Relaxed structures: MgGeN2

A uniaxial stress strained MgGeN2 along [0001]. Positive strain is tensile. Indices refer to the conventional cell of the ordered crystal (P3m1). The atoms and the rest of the lattice relaxed, so that the only stress is the imposed one.

MgGeN2 (P3m1), relaxed in TPSS (VASP):
{"group": "P3m1", "cell": {"a": 3.216, "c": 5.375}, "sites": [["Ge", "1b", "1/3", "2/3", 0.5244], ["Mg", "1a", 0, 0, 0.9868], ["N", "1a", 0, 0, 0.3857], ["N", "1b", "1/3", "2/3", 0.8531]]}

MgGeN2 (P3m1), -1.5% uniaxial strain along [0001], relaxed in r2SCAN (VASP):
{"group": "P3m1", "cell": {"a": 3.218, "c": 5.273}, "sites": [["Ge", "1b", "1/3", "2/3", 0.523], ["Mg", "1a", 0, 0, 0.9849], ["N", "1a", 0, 0, 0.3866], ["N", "1b", "1/3", "2/3", 0.8555]]}

MgGeN2 (P3m1), -1.5% uniaxial strain along [0001], relaxed in PBEsol (VASP):
{"group": "P3m1", "cell": {"a": 3.219, "c": 5.289}, "sites": [["Ge", "1b", "1/3", "2/3", 0.5232], ["Mg", "1a", 0, 0, 0.9855], ["N", "1a", 0, 0, 0.3862], ["N", "1b", "1/3", "2/3", 0.855]]}

MgGeN2 (P3m1), -1.5% uniaxial strain along [0001], relaxed in TPSS (VASP):
{"group": "P3m1", "cell": {"a": 3.226, "c": 5.294}, "sites": [["Ge", "1b", "1/3", "2/3", 0.5225], ["Mg", "1a", 0, 0, 0.9859], ["N", "1a", 0, 0, 0.3857], ["N", "1b", "1/3", "2/3", 0.8558]]}

MgGeN2 (P3m1), -1.5% uniaxial strain along [0001], relaxed in LDA (CP2K):
{"group": "P3m1", "cell": {"a": 3.192, "c": 5.25}, "sites": [["Ge", "1b", "1/3", "2/3", 0.5237], ["Mg", "1a", 0, 0, 0.986], ["N", "1a", 0, 0, 0.3877], ["N", "1b", "1/3", "2/3", 0.8525]]}

MgGeN2 (P3m1), +1.5% uniaxial strain along [0001], relaxed in r2SCAN (VASP):
{"group": "P3m1", "cell": {"a": 3.2, "c": 5.433}, "sites": [["Ge", "1b", "1/3", "2/3", 0.5263], ["Mg", "1a", 0, 0, 0.9859], ["N", "1a", 0, 0, 0.3872], ["N", "1b", "1/3", "2/3", 0.8505]]}

MgGeN2 (P3m1), +1.5% uniaxial strain along [0001], relaxed in PBEsol (VASP):
{"group": "P3m1", "cell": {"a": 3.2, "c": 5.45}, "sites": [["Ge", "1b", "1/3", "2/3", 0.5266], ["Mg", "1a", 0, 0, 0.9866], ["N", "1a", 0, 0, 0.3868], ["N", "1b", "1/3", "2/3", 0.85]]}

MgGeN2 (P3m1), +1.5% uniaxial strain along [0001], relaxed in TPSS (VASP):
{"group": "P3m1", "cell": {"a": 3.207, "c": 5.456}, "sites": [["Ge", "1b", "1/3", "2/3", 0.5261], ["Mg", "1a", 0, 0, 0.9871], ["N", "1a", 0, 0, 0.3861], ["N", "1b", "1/3", "2/3", 0.8507]]}

MgGeN2 (P3m1), +1.5% uniaxial strain along [0001], relaxed in LDA (CP2K):
{"group": "P3m1", "cell": {"a": 3.175, "c": 5.409}, "sites": [["Ge", "1b", "1/3", "2/3", 0.527], ["Mg", "1a", 0, 0, 0.9869], ["N", "1a", 0, 0, 0.3885], ["N", "1b", "1/3", "2/3", 0.8476]]}

MgGeN2 (P3m1), +3% uniaxial strain along [0001], relaxed in r2SCAN (VASP):
{"group": "P3m1", "cell": {"a": 3.193, "c": 5.514}, "sites": [["Ge", "1b", "1/3", "2/3", 0.528], ["Mg", "1a", 0, 0, 0.9855], ["N", "1a", 0, 0, 0.3882], ["N", "1b", "1/3", "2/3", 0.8483]]}

MgGeN2 (P3m1), +3% uniaxial strain along [0001], relaxed in PBEsol (VASP):
{"group": "P3m1", "cell": {"a": 3.193, "c": 5.531}, "sites": [["Ge", "1b", "1/3", "2/3", 0.5282], ["Mg", "1a", 0, 0, 0.9862], ["N", "1a", 0, 0, 0.3878], ["N", "1b", "1/3", "2/3", 0.8477]]}

MgGeN2 (P3m1), +3% uniaxial strain along [0001], relaxed in TPSS (VASP):
{"group": "P3m1", "cell": {"a": 3.2, "c": 5.536}, "sites": [["Ge", "1b", "1/3", "2/3", 0.5281], ["Mg", "1a", 0, 0, 0.9866], ["N", "1a", 0, 0, 0.3867], ["N", "1b", "1/3", "2/3", 0.8486]]}

MgGeN2 (P3m1), +3% uniaxial strain along [0001], relaxed in LDA (CP2K):
{"group": "P3m1", "cell": {"a": 3.168, "c": 5.489}, "sites": [["Ge", "1b", "1/3", "2/3", 0.5286], ["Mg", "1a", 0, 0, 0.9866], ["N", "1a", 0, 0, 0.3894], ["N", "1b", "1/3", "2/3", 0.8454]]}

MgGeN2 (P3m1), +3% uniaxial strain along [0001], other dimensions held, relaxed in r2SCAN (VASP):
{"group": "P3m1", "cell": {"a": 3.209, "c": 5.514}, "sites": [["Ge", "1b", "1/3", "2/3", 0.5279], ["Mg", "1a", 0, 0, 0.9847], ["N", "1a", 0, 0, 0.3887], ["N", "1b", "1/3", "2/3", 0.8487]]}

MgGeN2 (P3m1), +3% uniaxial strain along [0001], other dimensions held, relaxed in PBEsol (VASP):
{"group": "P3m1", "cell": {"a": 3.209, "c": 5.531}, "sites": [["Ge", "1b", "1/3", "2/3", 0.5282], ["Mg", "1a", 0, 0, 0.9854], ["N", "1a", 0, 0, 0.3882], ["N", "1b", "1/3", "2/3", 0.8481]]}

MgGeN2 (P3m1), +3% uniaxial strain along [0001], other dimensions held, relaxed in TPSS (VASP):
{"group": "P3m1", "cell": {"a": 3.216, "c": 5.536}, "sites": [["Ge", "1b", "1/3", "2/3", 0.528], ["Mg", "1a", 0, 0, 0.9858], ["N", "1a", 0, 0, 0.3872], ["N", "1b", "1/3", "2/3", 0.849]]}

MgGeN2 (P3m1), +3% uniaxial strain along [0001], other dimensions held, relaxed in LDA (CP2K):
{"group": "P3m1", "cell": {"a": 3.182, "c": 5.489}, "sites": [["Ge", "1b", "1/3", "2/3", 0.5285], ["Mg", "1a", 0, 0, 0.9862], ["N", "1a", 0, 0, 0.3897], ["N", "1b", "1/3", "2/3", 0.8457]]}
